Relaxed structures: Co4Cu

Films of Co4Cu were cut with (0001) or (10-11) faces. Each has the bulk's composition, and bare surfaces. Indices refer to the conventional cell of the ordered crystal (R-3m). On the cubic axes of the simpler crystal in which Co and Cu aren't told apart, (0001) is of the type {111} and (10-11) is of the type {733}. The in-plane lattice was held at the bulk's, and all atoms relaxed.

The (0001) surface of Co4Cu (R-3m), 10.1 Å film, spin-polarized, relaxed in PBEsol:
5
Lattice="2.458 0 0 -1.229 2.1287 0 0 0 21.0863" pbc="T T F"
Co 1.229 0.71 6.531
Co 0 0 8.44
Cu 0 1.419 10.543
Co 1.229 0.71 12.646
Co 0 0 14.555
